Trigonal CaOsRuO6 from first principles

CaOsRuO6 was built from SrRu2O6 (P-31m) by replacing 50% of the Ru by Os in an ordered pattern, then replacing Sr by Ca.

Method
We optimised the atoms and lattice with plane-wave r2SCAN in our DFT code, keeping the symmetry. We then ran G0W0@r2SCAN (VASP) and PBEsol+SOC (VASP) on the result. For comparison we relaxed it with the machine-learned potential MACE-MPA-0.

Computing times, on virtual CPUs of a shared AMD EPYC server
Method | k-points | One run
r2SCAN (our DFT code) | 7×7×6 | 1.8 min on 1 CPU
PBEsol+SOC (VASP) | 7×7×6 | not given
LAK (VASP) | 7×7×6 | not given
TASK (VASP) | 7×7×6 | not given
B3LYP (Quantum ESPRESSO) | 4×4×3 | not given
HSE06 (VASP) | 4×4×3 | not given
G0W0@r2SCAN (VASP) | 3×3×3 | not given
evGW0@r2SCAN (VASP) | 3×3×3 | not given
MACE-MPA-0 | n/a | under 1 s on 1 CPU
One run is the wall time to compute the 9-atom cell from scratch, at fixed geometry with those k-points, plus any analysis of its bands, orbitals and charges, which differs between methods.

The G0W0@r2SCAN gap is rough, as its basis and k-mesh aren't fully converged. Bulk CaOsRuO6 was computed with parallel spins. At its relaxed geometry under PBEsol, the lower of two antiparallel starts ends within 15 meV per magnetic atom, so the true order is left open. That test may not hold for r2SCAN, which finds much larger moments.

Structure
The crystal is trigonal, P312 (No. 149), with a = 5.208 Å, c = 4.888 Å. Its sites are O 6l (0.0023, 0.3720, 0.287); Ca 1a (0, 0, 0); Os 1d (1/3, 2/3, 1/2); Ru 1f (2/3, 1/3, 1/2). Ca has 6 O at 2.39 Å; Ru has 6 O at 1.96 Å; Os has 6 O at 1.94 Å.

Stability
At 0 K, r2SCAN finds no imaginary vibration at the zone centre.

Properties
Property | Method and value
Band gap (eV) | G0W0@r2SCAN gives 0.44, PBEsol+SOC gives 0.11
Formation energy (eV/atom) | MACE-MPA-0 gives −1.630
Volume per atom (Å³) | MACE-MPA-0 gives 13.31
Bulk modulus (GPa) | MACE-MPA-0 gives 71

The self-consistent evGW0@r2SCAN in the program VASP gives a band gap of 0.48 eV. The hybrid HSE06 in our DFT code has no result, as its electronic state failed the program's own checks.